Relaxed structures: TaCo2Cu

Films of TaCo2Cu with (11-20) faces were cut to different thicknesses. Each has the bulk's composition, and bare surfaces. The in-plane lattice was held at the bulk's, and all atoms relaxed.

The (11-20) surface of TaCo2Cu (P3m1), 4.0 Å film, spin-polarized, relaxed in PBEsol:
12
Lattice="8.3752 0 0 0 4.5962 0 0 0 15.655" pbc="T T F"
Ta 7.503 0.868 6.478
Cu 5.11 3.834 6.616
Co 1.136 3.887 6.686
Co 3.05 0.61 6.764
Co 1.077 1.52 7.828
Cu 5.196 1.528 7.828
Co 3.056 2.919 7.828
Ta 7.324 3.213 7.828
Co 3.05 0.61 8.891
Cu 5.11 3.834 9.039
Co 1.136 3.887 8.969
Ta 7.503 0.868 9.177

The (11-20) surface of TaCo2Cu (P3m1), 5.3 Å film, spin-polarized, relaxed in PBEsol:
16
Lattice="8.3752 0 0 0 4.5962 0 0 0 16.9825" pbc="T T F"
Co 1.094 3.081 6.43
Ta 8.339 0.781 6.566
Cu 4.998 4.031 6.796
Co 2.565 0.78 6.91
Cu 5.029 1.617 7.643
Ta 7.219 3.088 7.744
Co 3.099 3.067 7.779
Co 1.158 1.939 8.498
Co 1.158 4.237 8.485
Co 3.099 0.768 9.203
Ta 7.219 0.79 9.239
Cu 5.029 3.915 9.34
Co 2.565 3.078 10.073
Cu 4.998 1.733 10.186
Ta 8.339 3.079 10.416
Co 1.094 0.783 10.552

The (11-20) surface of TaCo2Cu (P3m1), 8.0 Å film, spin-polarized, relaxed in PBEsol:
24
Lattice="8.3752 0 0 0 4.5962 0 0 0 19.6376" pbc="T T F"
Ta 0.21 0.712 6.509
Co 1.236 2.999 6.502
Cu 4.992 4.068 6.813
Co 2.597 0.733 7.118
Ta 7.278 3.025 7.571
Co 3.12 3.055 7.842
Cu 4.989 1.609 7.87
Co 1.116 1.915 8.637
Co 1.072 4.159 8.589
Ta 7.279 0.752 9.104
Cu 5.052 3.865 9.238
Co 2.934 0.686 9.482
Co 2.934 2.984 10.156
Cu 5.052 1.567 10.399
Ta 7.279 3.05 10.534
Co 1.072 1.861 11.048
Co 1.116 4.213 11.001
Co 3.12 0.757 11.795
Cu 4.989 3.907 11.768
Ta 7.278 0.727 12.067
Co 2.597 3.031 12.52
Cu 4.992 1.769 12.825
Co 1.236 0.701 13.135
Ta 0.21 3.01 13.129
